Relaxed structures: Sn2PtS2Se4

In Sn2PtS2Se4, one S atom in 8 (next to 3 Pt) was replaced by P, As or Bi. All runs used one cell of 36 atoms, in which the atoms and the lattice relaxed.

Sn2PtS2Se4 (P3m1), relaxed in rVV10 (our DFT code):
{"group": "P3m1", "cell": {"a": 3.825, "c": 17.115}, "sites": [["Pt", "1a", 0, 0, 0.3328], ["S", "1c", "2/3", "1/3", 0.2642], ["S", "1c", "2/3", "1/3", 0.5619], ["Se", "1b", "1/3", "2/3", 0.1092], ["Se", "1b", "1/3", "2/3", 0.408], ["Se", "1b", "1/3", "2/3", 0.7441], ["Se", "1c", "2/3", "1/3", 0.9172], ["Sn", "1a", 0, 0, 0.0137], ["Sn", "1a", 0, 0, 0.6488]]}

Sn2PtS2Se4 (P3m1), relaxed in vdW-DF2 (VASP):
{"group": "P3m1", "cell": {"a": 3.91, "c": 18.054}, "sites": [["Pt", "1a", 0, 0, 0.6671], ["S", "1c", "2/3", "1/3", 0.4334], ["S", "1c", "2/3", "1/3", 0.7337], ["Se", "1b", "1/3", "2/3", 0.2586], ["Se", "1b", "1/3", "2/3", 0.5943], ["Se", "1b", "1/3", "2/3", 0.8954], ["Se", "1c", "2/3", "1/3", 0.08], ["Sn", "1a", 0, 0, 0.3502], ["Sn", "1a", 0, 0, 0.9873]]}

P substituting for S (next to 3 Pt) in Sn2PtS2Se4 (P3m1), 1 in 8, relaxed in r2SCAN+rVV10 (our DFT code):
{"group": "P3m1", "cell": {"a": 7.485, "c": 17.304}, "sites": [["P", "1a", 0, 0, 0.2651], ["Pt", "1c", "2/3", "1/3", 0.3259], ["Pt", "3d", 0.1667, 0.3333, 0.325], ["S", "1a", 0, 0, 0.5661], ["S", "3d", 0.0016, 0.5008, 0.2603], ["S", "3d", 0.5011, 0.0022, 0.5667], ["Se", "1a", 0, 0, 0.9247], ["Se", "1b", "1/3", "2/3", 0.1094], ["Se", "1b", "1/3", "2/3", 0.4066], ["Se", "1b", "1/3", "2/3", 0.7421], ["Se", "3d", 0.3304, 0.1652, 0.1109], ["Se", "3d", 0.3312, 0.1656, 0.3982], ["Se", "3d", 0.3313, 0.1656, 0.7428], ["Se", "3d", 0.5002, 0.0005, 0.9251], ["Sn", "1c", "2/3", "1/3", 0.0188], ["Sn", "1c", "2/3", "1/3", 0.6518], ["Sn", "3d", 0.1666, 0.3332, 0.0175], ["Sn", "3d", 0.1667, 0.3334, 0.65]]}

P substituting for S (next to 3 Pt) in Sn2PtS2Se4 (P3m1), 1 in 8, relaxed in rVV10 (our DFT code):
{"group": "P3m1", "cell": {"a": 7.679, "c": 16.864}, "sites": [["P", "1a", 0, 0, 0.266], ["Pt", "1c", "2/3", "1/3", 0.3286], ["Pt", "3d", 0.1664, 0.3329, 0.3278], ["S", "1a", 0, 0, 0.559], ["S", "3d", 0.0022, 0.5011, 0.2607], ["S", "3d", 0.5019, 0.0039, 0.5598], ["Se", "1a", 0, 0, 0.9195], ["Se", "1b", "1/3", "2/3", 0.1132], ["Se", "1b", "1/3", "2/3", 0.4121], ["Se", "1b", "1/3", "2/3", 0.7441], ["Se", "3d", 0.3285, 0.1642, 0.1154], ["Se", "3d", 0.3314, 0.1657, 0.4038], ["Se", "3d", 0.3319, 0.1659, 0.7448], ["Se", "3d", 0.5007, 0.0014, 0.9201], ["Sn", "1c", "2/3", "1/3", 0.019], ["Sn", "1c", "2/3", "1/3", 0.6496], ["Sn", "3d", 0.1667, 0.3333, 0.0166], ["Sn", "3d", 0.1667, 0.3333, 0.6474]]}

P substituting for S (next to 3 Pt) in Sn2PtS2Se4 (P3m1), 1 in 8, relaxed in vdW-DF2 (VASP):
{"group": "P3m1", "cell": {"a": 7.851, "c": 17.773}, "sites": [["P", "1a", 0, 0, 0.2691], ["Pt", "1c", "2/3", "1/3", 0.3287], ["Pt", "3d", 0.1659, 0.3318, 0.328], ["S", "1a", 0, 0, 0.5636], ["S", "3d", 0.0024, 0.5012, 0.2626], ["S", "3d", 0.5017, 0.0034, 0.5643], ["Se", "1a", 0, 0, 0.9223], ["Se", "1b", "1/3", "2/3", 0.109], ["Se", "1b", "1/3", "2/3", 0.4102], ["Se", "1b", "1/3", "2/3", 0.7415], ["Se", "3d", 0.3296, 0.1648, 0.1106], ["Se", "3d", 0.3317, 0.1658, 0.4017], ["Se", "3d", 0.3325, 0.1663, 0.7421], ["Se", "3d", 0.5005, 0.001, 0.9226], ["Sn", "1c", "2/3", "1/3", 0.0173], ["Sn", "1c", "2/3", "1/3", 0.6499], ["Sn", "3d", 0.1666, 0.3332, 0.6485], ["Sn", "3d", 0.1667, 0.3334, 0.0158]]}

As substituting for S (next to 3 Pt) in Sn2PtS2Se4 (P3m1), 1 in 8, relaxed in r2SCAN+rVV10 (our DFT code):
{"group": "P3m1", "cell": {"a": 7.502, "c": 17.284}, "sites": [["As", "1a", 0, 0, 0.2574], ["Pt", "1c", "2/3", "1/3", 0.3264], ["Pt", "3d", 0.169, 0.3381, 0.3265], ["S", "1a", 0, 0, 0.5659], ["S", "3d", 0.0035, 0.5017, 0.2619], ["S", "3d", 0.5011, 0.0022, 0.5666], ["Se", "1a", 0, 0, 0.925], ["Se", "1b", "1/3", "2/3", 0.1096], ["Se", "1b", "1/3", "2/3", 0.4106], ["Se", "1b", "1/3", "2/3", 0.7418], ["Se", "3d", 0.0011, 0.5006, 0.9247], ["Se", "3d", 0.3302, 0.1651, 0.3981], ["Se", "3d", 0.3308, 0.1654, 0.7426], ["Se", "3d", 0.3322, 0.1661, 0.1106], ["Sn", "1c", "2/3", "1/3", 0.0169], ["Sn", "1c", "2/3", "1/3", 0.6518], ["Sn", "3d", 0.1666, 0.3333, 0.0177], ["Sn", "3d", 0.1667, 0.3334, 0.6496]]}

As substituting for S (next to 3 Pt) in Sn2PtS2Se4 (P3m1), 1 in 8, relaxed in rVV10 (our DFT code):
{"group": "P3m1", "cell": {"a": 7.698, "c": 16.855}, "sites": [["As", "1a", 0, 0, 0.2571], ["Pt", "1c", "2/3", "1/3", 0.3293], ["Pt", "3d", 0.1692, 0.3384, 0.3296], ["S", "1a", 0, 0, 0.559], ["S", "3d", 0.0046, 0.5023, 0.2629], ["S", "3d", 0.5018, 0.0036, 0.5601], ["Se", "1a", 0, 0, 0.9196], ["Se", "1b", "1/3", "2/3", 0.1131], ["Se", "1b", "1/3", "2/3", 0.4168], ["Se", "1b", "1/3", "2/3", 0.7439], ["Se", "3d", 0.0009, 0.5004, 0.9191], ["Se", "3d", 0.3301, 0.165, 0.4035], ["Se", "3d", 0.3312, 0.1656, 0.1146], ["Se", "3d", 0.3313, 0.1657, 0.7448], ["Sn", "1c", "2/3", "1/3", 0.0154], ["Sn", "1c", "2/3", "1/3", 0.65], ["Sn", "3d", 0.1666, 0.3332, 0.0166], ["Sn", "3d", 0.1667, 0.3334, 0.6473]]}

As substituting for S (next to 3 Pt) in Sn2PtS2Se4 (P3m1), 1 in 8, relaxed in vdW-DF2 (VASP):
{"group": "P3m1", "cell": {"a": 7.875, "c": 17.732}, "sites": [["As", "1a", 0, 0, 0.2594], ["Pt", "1c", "2/3", "1/3", 0.3291], ["Pt", "3d", 0.1689, 0.3377, 0.3293], ["S", "1a", 0, 0, 0.5636], ["S", "3d", 0.0054, 0.5027, 0.2643], ["S", "3d", 0.5016, 0.0031, 0.5645], ["Se", "1a", 0, 0, 0.9223], ["Se", "1b", "1/3", "2/3", 0.1091], ["Se", "1b", "1/3", "2/3", 0.4149], ["Se", "1b", "1/3", "2/3", 0.7416], ["Se", "3d", 0.0008, 0.5004, 0.9219], ["Se", "3d", 0.3301, 0.165, 0.4012], ["Se", "3d", 0.3315, 0.1657, 0.1103], ["Se", "3d", 0.332, 0.166, 0.7424], ["Sn", "1c", "2/3", "1/3", 0.0146], ["Sn", "1c", "2/3", "1/3", 0.6504], ["Sn", "3d", 0.1666, 0.3332, 0.0159], ["Sn", "3d", 0.1666, 0.3333, 0.6486]]}

Bi substituting for S (next to 3 Pt) in Sn2PtS2Se4 (P3m1), 1 in 8, relaxed in r2SCAN+rVV10 (our DFT code):
{"group": "P3m1", "cell": {"a": 7.539, "c": 17.34}, "sites": [["Bi", "1a", 0, 0, 0.2439], ["Pt", "1c", "2/3", "1/3", 0.3309], ["Pt", "3d", 0.1731, 0.3462, 0.333], ["S", "1a", 0, 0, 0.5654], ["S", "3d", 0.0071, 0.5035, 0.2686], ["S", "3d", 0.5013, 0.0026, 0.5663], ["Se", "1a", 0, 0, 0.9241], ["Se", "1b", "1/3", "2/3", 0.1074], ["Se", "1b", "1/3", "2/3", 0.4223], ["Se", "1b", "1/3", "2/3", 0.7399], ["Se", "3d", 0.007, 0.5035, 0.9213], ["Se", "3d", 0.329, 0.1645, 0.401], ["Se", "3d", 0.3296, 0.1648, 0.7412], ["Se", "3d", 0.3384, 0.1692, 0.1068], ["Sn", "1c", "2/3", "1/3", 0.0078], ["Sn", "1c", "2/3", "1/3", 0.6515], ["Sn", "3d", 0.1668, 0.3335, 0.6484], ["Sn", "3d", 0.1669, 0.3338, 0.0157]]}

Bi substituting for S (next to 3 Pt) in Sn2PtS2Se4 (P3m1), 1 in 8, relaxed in rVV10 (our DFT code):
{"group": "P3m1", "cell": {"a": 7.733, "c": 16.974}, "sites": [["Bi", "1a", 0, 0, 0.2419], ["Pt", "1c", "2/3", "1/3", 0.3339], ["Pt", "3d", 0.1731, 0.3462, 0.3364], ["S", "1a", 0, 0, 0.5597], ["S", "3d", 0.0085, 0.5042, 0.27], ["S", "3d", 0.5008, 0.0017, 0.5608], ["Se", "1a", 0, 0, 0.919], ["Se", "1b", "1/3", "2/3", 0.1109], ["Se", "1b", "1/3", "2/3", 0.4284], ["Se", "1b", "1/3", "2/3", 0.7425], ["Se", "3d", 0.0084, 0.5042, 0.9146], ["Se", "3d", 0.3289, 0.1644, 0.4063], ["Se", "3d", 0.3294, 0.1647, 0.7441], ["Se", "3d", 0.3416, 0.1708, 0.1096], ["Sn", "1c", "2/3", "1/3", 0.0019], ["Sn", "1c", "2/3", "1/3", 0.6506], ["Sn", "3d", 0.1667, 0.3335, 0.6471], ["Sn", "3d", 0.1668, 0.3336, 0.0147]]}

Bi substituting for S (next to 3 Pt) in Sn2PtS2Se4 (P3m1), 1 in 8, relaxed in vdW-DF2 (VASP):
{"group": "P3m1", "cell": {"a": 7.917, "c": 17.787}, "sites": [["Bi", "1a", 0, 0, 0.2432], ["Pt", "1c", "2/3", "1/3", 0.3334], ["Pt", "3d", 0.1727, 0.3455, 0.3352], ["S", "1a", 0, 0, 0.564], ["S", "3d", 0.01, 0.505, 0.2709], ["S", "3d", 0.5003, 0.0006, 0.5646], ["Se", "1a", 0, 0, 0.9213], ["Se", "1b", "1/3", "2/3", 0.1072], ["Se", "1b", "1/3", "2/3", 0.4262], ["Se", "1b", "1/3", "2/3", 0.7406], ["Se", "3d", 0.0062, 0.5031, 0.9181], ["Se", "3d", 0.3282, 0.1641, 0.4035], ["Se", "3d", 0.3304, 0.1652, 0.7416], ["Se", "3d", 0.3381, 0.169, 0.107], ["Sn", "1c", "2/3", "1/3", 0.0039], ["Sn", "1c", "2/3", "1/3", 0.6505], ["Sn", "3d", 0.1667, 0.3333, 0.0142], ["Sn", "3d", 0.1667, 0.3335, 0.6482]]}
